Crystal record: SrCa2Au (P4mm)

The starting structure is a calculated one from the Alexandria database (agm003170177).

r2SCAN: meta-GGA DFT (our DFT code), gave the structure
PBEsol: plane-wave DFT (our DFT code), relaxed for itself

Computing times, on virtual CPUs of a shared AMD EPYC server
Method | k-points | One run
r2SCAN (our DFT code) | 10×10×4 | 63 s on 1 CPU
PBEsol (our DFT code) | 10×10×4 | 33 s on 1 CPU
r2SCAN+SOC (our DFT code) | 10×10×4 | 2 min on 1 CPU
TM (VASP) | 10×10×4 | not given
HSE06 (our DFT code) | 8×8×3 | 63 s on 2 CPUs
HSEsol (our DFT code) | 8×8×3 | 66 s on 2 CPUs
One run is the wall time to compute the 4-atom cell from scratch, at fixed geometry with those k-points, plus any analysis of its bands, orbitals and charges, which differs between methods.

The plasma energy is the unscreened one, from the bands' slopes on the Fermi surface, which was sampled on a fine grid of its own, and not on the k-mesh. It is not the plasmon's energy, which is shifted by transitions between bands. Among metals that have been measured, Drude fits to optical data mostly come within 10% of such values for simple and noble metals. They are up to about 40% lower for transition metals and their compounds, and lower still for strongly correlated ones. The mean over directions is a root mean square. Spin-orbit coupling can matter with Au: in tests on metals with 5d elements, it lowered the plasma energy by 5% typically and 17% at most. The resistivity is only the part that phonons cause in a perfect, ordered crystal, by the Boltzmann equation with harmonic phonons and no thermal expansion. In tests, half of 74 compounds measured 1.1 to 2 times r2SCAN's value, or 1.2 to 2.1 times PBEsol's, in part from their defects. A quarter measured more, carbides often several times as much, and a few about a third less than was computed. Spin-orbit coupling is left out, and can matter with Au: in tests with Ta, W, Re, Ir and Pt, leaving it out put the resistivity 4 to 36% low. The mean over directions is the inverse of the mean conductivity, and is near a polycrystal's value.

Formation energy (eV/atom): r2SCAN gives −0.412, PBEsol gives −0.376
Volume per atom (Å³): r2SCAN gives 35.05, PBEsol gives 33.38
Resistivity from phonons at 300 K (mean over directions), in μΩ cm: r2SCAN gives 17.8, PBEsol gives 16.7
Drude plasma energy (mean over directions), in eV: r2SCAN gives 3.76, PBEsol gives 3.61

It has no band gap in r2SCAN. It has none in HSE06 or HSEsol either.

At 0 K, r2SCAN finds no imaginary vibration in a supercell of 128 atoms.

data_SrCa2Au
_symmetry_space_group_name_H-M 'P4mm'
_symmetry_Int_Tables_number 99
_cell_length_a 3.801
_cell_length_b 3.801
_cell_length_c 9.705
_cell_angle_alpha 90
_cell_angle_beta 90
_cell_angle_gamma 90
loop_
_atom_site_label
_atom_site_fract_x
_atom_site_fract_y
_atom_site_fract_z
Ca1 0 0 0.3658
Ca2 0.5 0.5 0.6696
Sr1 0 0 0.0042
Au1 0.5 0.5 0.2018